Relaxed structures: La2Y3

Films of La2Y3 were cut with (0001) or (10-11) faces. Each has the bulk's composition, and bare surfaces. Indices refer to the conventional cell of the ordered crystal (R-3m). On the cubic axes of the simpler crystal in which Y and La aren't told apart, (0001) is of the type {111} and (10-11) is of the type {733}. The in-plane lattice was held at the bulk's, and all atoms relaxed.

La2Y3 (R-3m), relaxed in PBEsol (our DFT code):
{"group": "R-3m", "cell": {"a": 3.582, "c": 43.411}, "sites": [["La", "6c", 0, 0, 0.4001], ["Y", "3a", 0, 0, 0], ["Y", "6c", 0, 0, 0.1993]]}

La2Y3 (R-3m), relaxed in BEEF-vdW (VASP):
{"group": "R-3m", "cell": {"a": 3.659, "c": 44.33}, "sites": [["La", "6c", 0, 0, 0.4002], ["Y", "3a", 0, 0, 0], ["Y", "6c", 0, 0, 0.1988]]}

La2Y3 (R-3m), relaxed in r2SCAN+SOC (our DFT code):
{"group": "R-3m", "cell": {"a": 3.675, "c": 44.4}, "sites": [["La", "6c", 0, 0, 0.4], ["Y", "3a", 0, 0, 0], ["Y", "6c", 0, 0, 0.199]]}

La2Y3 (R-3m), relaxed in vdW-DF2 (SIESTA):
{"group": "R-3m", "cell": {"a": 3.725, "c": 45.114}, "sites": [["La", "6c", 0, 0, 0.4003], ["Y", "3a", 0, 0, 0], ["Y", "6c", 0, 0, 0.1984]]}

The (0001) surface of La2Y3 (R-3m), 14.5 Å film, relaxed in r2SCAN (our DFT code):
5
Lattice="3.6744 0 0 -1.8372 3.1821 0 0 0 24.6452" pbc="T T F"
Y 0 0 6.55
La 0 2.121 9.295
Y 1.837 1.061 12.323
La 0 0 15.35
Y 0 2.121 18.095

The (0001) surface of La2Y3 (R-3m), 14.5 Å film, relaxed in PBEsol (our DFT code):
5
Lattice="3.582 0 0 -1.791 3.1021 0 0 0 24.6452" pbc="T T F"
Y 0 0 6.709
La 0 2.068 9.408
Y 1.791 1.034 12.323
La 0 0 15.237
Y 0 2.068 17.936

The (0001) surface of La2Y3 (R-3m), 14.5 Å film, relaxed in BEEF-vdW (VASP):
5
Lattice="3.6582 0 0 -1.8291 3.1681 0 0 0 24.6452" pbc="T T F"
Y 0 0 6.523
La 0 2.112 9.324
Y 1.829 1.056 12.323
La 0 0 15.321
Y 0 2.112 18.122

The (0001) surface of La2Y3 (R-3m), 14.5 Å film, relaxed in r2SCAN+SOC (our DFT code):
5
Lattice="3.6748 0 0 -1.8374 3.1824 0 0 0 24.6452" pbc="T T F"
Y 0 0 6.548
La 0 2.122 9.296
Y 1.837 1.061 12.323
La 0 0 15.35
Y 0 2.122 18.097

The (0001) surface of La2Y3 (R-3m), 14.5 Å film, relaxed in vdW-DF2 (SIESTA):
5
Lattice="3.7248 0 0 -1.8624 3.2257 0 0 0 24.6452" pbc="T T F"
Y 0 0 6.399
La 0 2.15 9.267
Y 1.862 1.075 12.323
La 0 0 15.378
Y 0 2.15 18.246

The (10-11) surface of La2Y3 (R-3m), 9.3 Å film, relaxed in r2SCAN (our DFT code):
15
Lattice="3.6744 0 0 -1.8372 14.836 0 0 0 21.6638" pbc="T T F"
La 0 3.261 6.691
Y 1.837 8.807 7.144
Y 1.837 0.366 7.696
Y 0 6.167 8.574
La 1.837 12.151 8.857
La 1.837 3.312 9.702
Y 0 9.282 10.021
Y 0 0.452 10.832
Y 1.837 6.457 11.643
La 0 12.427 11.962
La 0 3.588 12.807
Y 1.837 9.572 13.09
Y 1.837 0.538 13.968
Y 0 6.932 14.519
La 1.837 12.478 14.973

The (10-11) surface of La2Y3 (R-3m), 9.3 Å film, relaxed in PBEsol (our DFT code):
15
Lattice="3.582 0 0 -1.791 14.5072 0 0 0 21.6638" pbc="T T F"
La 0 3.219 6.762
Y 1.791 8.64 7.214
Y 1.791 0.377 7.779
Y 0 6.045 8.628
La 1.791 11.901 8.901
La 1.791 3.256 9.725
Y 0 9.082 10.06
Y 0 0.442 10.832
Y 1.791 6.308 11.604
La 0 12.135 11.938
La 0 3.489 12.763
Y 1.791 9.345 13.036
Y 1.791 0.506 13.884
Y 0 6.75 14.45
La 1.791 12.171 14.902

The (10-11) surface of La2Y3 (R-3m), 9.3 Å film, relaxed in BEEF-vdW (VASP):
15
Lattice="3.6582 0 0 -1.8291 14.8147 0 0 0 21.6638" pbc="T T F"
La 0 3.254 6.631
Y 1.829 8.775 7.167
Y 1.829 0.368 7.739
Y 0 6.159 8.589
La 1.829 12.122 8.812
La 1.829 3.315 9.697
Y 0 9.246 10.053
Y 0 0.451 10.832
Y 1.829 6.471 11.61
La 0 12.402 11.967
La 0 3.595 12.852
Y 1.829 9.557 13.075
Y 1.829 0.534 13.925
Y 0 6.942 14.496
La 1.829 12.463 15.033

The (10-11) surface of La2Y3 (R-3m), 9.3 Å film, relaxed in r2SCAN+SOC (our DFT code):
15
Lattice="3.6748 0 0 -1.8374 14.8373 0 0 0 21.6638" pbc="T T F"
La 0 3.315 6.704
Y 1.837 8.737 7.116
Y 1.837 0.401 7.696
Y 0 6.162 8.633
La 1.837 12.154 8.812
La 1.837 3.314 9.727
Y 0 9.285 9.982
Y 0 0.452 10.832
Y 1.837 6.455 11.681
La 0 12.427 11.937
La 0 3.587 12.852
Y 1.837 9.579 13.031
Y 1.837 0.503 13.968
Y 0 7.003 14.547
La 1.837 12.425 14.959

The (10-11) surface of La2Y3 (R-3m), 9.3 Å film, relaxed in vdW-DF2 (SIESTA):
15
Lattice="3.7248 0 0 -1.8624 15.0771 0 0 0 21.6638" pbc="T T F"
La 0 3.363 6.586
Y 1.862 8.784 7.104
Y 1.862 0.417 7.747
La 1.862 12.322 8.609
Y 0 6.248 8.658
La 1.862 3.383 9.763
Y 0 9.398 9.978
Y 0 0.459 10.832
Y 1.862 6.597 11.685
La 0 12.612 11.901
Y 1.862 9.747 13.006
La 0 3.673 13.055
Y 1.862 0.501 13.917
Y 0 7.211 14.559
La 1.862 12.632 15.078
